Trigonal LiAlS2 from first principles

This crystal was modelled from LiAlTe2 (Cm; itself made from GeTe by substitution) by replacing Te by S.

Method
The geometry is from LDA (GPAW, 450 eV cutoff) under symmetry constraints. Single-point runs followed with mBJ (VASP). Values from the machine-learned potential PET-OMat-S follow a separate relaxation.

Computing times, on virtual CPUs of a shared server
Method | k-points | One run
LDA (GPAW) | 10×10×10 | 91 s on 2 CPUs
mBJ (VASP) | 10×10×10 | not given
PET-OMat-S | n/a | under 1 s on 1 CPU
One run is the wall time to compute the 4-atom cell from scratch, at fixed geometry with those k-points, plus any analysis of its bands, orbitals and charges, which differs between methods.

The formation energy's elemental references include the S8 molecule. In LDA, the valence edge lies off the points of symmetry and was only roughly located, which at times puts the hole mass 10% or more off.

Structure
The crystal is trigonal (R-3m). Its primitive cell in JSON:
{"lattice_angstrom": [[2.9832, -1.7228, -0.0644], [2.9832, 1.7228, -0.0644], [-1.861, 0.0, 5.9592]], "species": ["Li", "Al", "S", "S"], "fractional": [[0.0157, 0.0157, 0.0052], [0.5158, 0.5158, 0.5052], [0.258, 0.258, 0.732], [0.7735, 0.7735, 0.2785]]}

Li has 6 S at 2.56 Å; Al has 6 S at 2.40 Å.

Properties
Band gap (eV): LDA gives 2.39, mBJ gives 3.55
Formation energy (eV/atom): LDA gives −1.391, PET-OMat-S gives −1.228
Volume per atom (Å³): LDA gives 15.21, PET-OMat-S gives 16.02
Bulk modulus (GPa): LDA gives 71, PET-OMat-S gives 65
Harmonic-mean electron mass (m_e): LDA gives 0.504, mBJ gives 0.541
Harmonic-mean hole mass (m_e): LDA gives 0.63, mBJ gives 0.73
Shear modulus (GPa): LDA gives 52, PET-OMat-S gives 44
Debye temperature from elasticity (K): LDA gives 586, PET-OMat-S gives 546

In LDA the gap is indirect; the valence edge is mainly S p.

Stability
At 0 K, LDA finds no imaginary vibration at the zone centre.